Crystal record: MgAg2SiTe3S (P1)

This crystal was modelled from BeAg2SnS4 (I-4) by replacing 75% of the S by Te in an ordered pattern, then replacing Sn by Si, then replacing Be by Mg.

The geometry is from PBEsol (VASP, 450 eV cutoff). Values from the hybrid HSE06 (VASP) and the machine-learned potential PET-OMat-S follow a separate relaxation.

Computing times, on virtual CPUs of a shared Intel Xeon server
Method | k-points | One run
PBEsol (VASP) | 5×5×6 | not given
r2SCAN (VASP) | 5×5×6 | not given
TASK (GPAW) | 5×5×6 | 4.9 min on 8 CPUs
HSE06 (VASP) | 3×3×3 | not given
PET-OMat-S | n/a | under 1 s on 1 CPU
One run is the wall time to compute the 8-atom cell from scratch, at fixed geometry with those k-points, plus any analysis of its bands, orbitals and charges, which differs between methods. Semilocal runs correct the energies, forces and stresses of HSE06 (VASP) for a coarse k-mesh, and a single run's time leaves them out.

Spin-orbit coupling is left out of the properties listed below, though the crystal holds Te. The formation energy's elemental references include the S8 molecule. The HSE06 k-mesh is coarse, which can put its gap about 0.05 eV off.

Triclinic, P1 (No. 1), with a = 6.109 Å, b = 6.116 Å, c = 7.241 Å, α = 113.8°, β = 113.8°, γ = 90.9°
Mg (0.528, 0.467, 0.977)
Te (0.399, 0.371, 0.266), (0.098, 0.603, 0.763), (0.876, 0.903, 0.265)
S (0.628, 0.129, 0.717)
Ag (0.971, 0.030, 0.979), (0.261, 0.760, 0.521)
Si (0.738, 0.237, 0.512)

Property | PBEsol | HSE06 | PET-OMat-S
Band gap (eV) | 0.95 | 2.01 | n/a
Formation energy (eV/atom) | −0.318 | −0.467 | −0.364
Volume per atom (Å³) | 27.65 | 28.71 | 29.17
Bulk modulus (GPa) | 46 | n/a | 38
Harmonic-mean electron mass (m_e) | 0.132 | 0.176 | n/a
Harmonic-mean hole mass (m_e) | 0.27 | n/a | n/a

In PBEsol the gap is direct; the valence edge is mainly Te p and Ag d. TASK in the program GPAW disagrees on the harmonic-mean electron mass, giving 0.406 m_e. The hybrid DSH in the program VASP has no result, as it needs a permittivity, and no sound one was reached.

At 0 K, PBEsol finds no imaginary vibration at the zone centre.